Relaxed structures: Mg2AuInS4

The In and Au atoms of Mg2AuInS4 were arranged in different patterns on the sites that they share. All patterns used one cell of 16 atoms with 4 of these sites, and the atoms and the lattice relaxed.

Mg2AuInS4 (Fmm2), relaxed in PBEsol (VASP):
{"group": "Fmm2", "cell": {"a": 8.125, "b": 8.126, "c": 11.13}, "sites": [["Au", "4a", 0, 0, 0.0003], ["In", "4a", 0, 0, 0.4999], ["Mg", "8b", 0.25, 0.25, 0.25], ["S", "8c", 0, 0.248, 0.6278], ["S", "8d", 0.2482, 0, 0.3721]]}

Mg2AuInS4 (Fmm2), relaxed in AM05 (SIESTA):
{"group": "Fmm2", "cell": {"a": 8.208, "b": 8.217, "c": 11.182}, "sites": [["Au", "4a", 0, 0, 0.0004], ["In", "4a", 0, 0, 0.4997], ["Mg", "8b", 0.25, 0.25, 0.25], ["S", "8c", 0, 0.2475, 0.6279], ["S", "8d", 0.2481, 0, 0.372]]}

Mg2AuInS4 (Pmm2), relaxed in PBEsol (VASP):
{"group": "Pmm2", "cell": {"a": 4.213, "b": 8.198, "c": 5.411}, "sites": [["Au", "1b", 0, 0.5, 0.0756], ["In", "1a", 0, 0, 0.9713], ["Mg", "2h", 0.5, 0.2578, 0.4971], ["S", "1c", 0.5, 0, 0.2399], ["S", "1d", 0.5, 0.5, 0.2524], ["S", "2g", 0, 0.2516, 0.7332]]}

Mg2AuInS4 (Pmm2), relaxed in AM05 (SIESTA):
{"group": "Pmm2", "cell": {"a": 4.25, "b": 8.303, "c": 5.423}, "sites": [["Au", "1b", 0, 0.5, 0.0676], ["In", "1a", 0, 0, 0.9709], ["Mg", "2h", 0.5, 0.2594, 0.4973], ["S", "1c", 0.5, 0, 0.2423], ["S", "1d", 0.5, 0.5, 0.2526], ["S", "2g", 0, 0.252, 0.736]]}

Mg2AuInS4 (Amm2), relaxed in PBEsol (VASP):
{"group": "Amm2", "cell": {"a": 4.182, "b": 8.26, "c": 10.622}, "sites": [["Au", "2a", 0, 0, 0.0454], ["In", "2a", 0, 0, 0.4644], ["Mg", "4e", 0.5, 0.2446, 0.7475], ["S", "2b", 0.5, 0, 0.1449], ["S", "2b", 0.5, 0, 0.6074], ["S", "4d", 0, 0.2293, 0.8714]]}
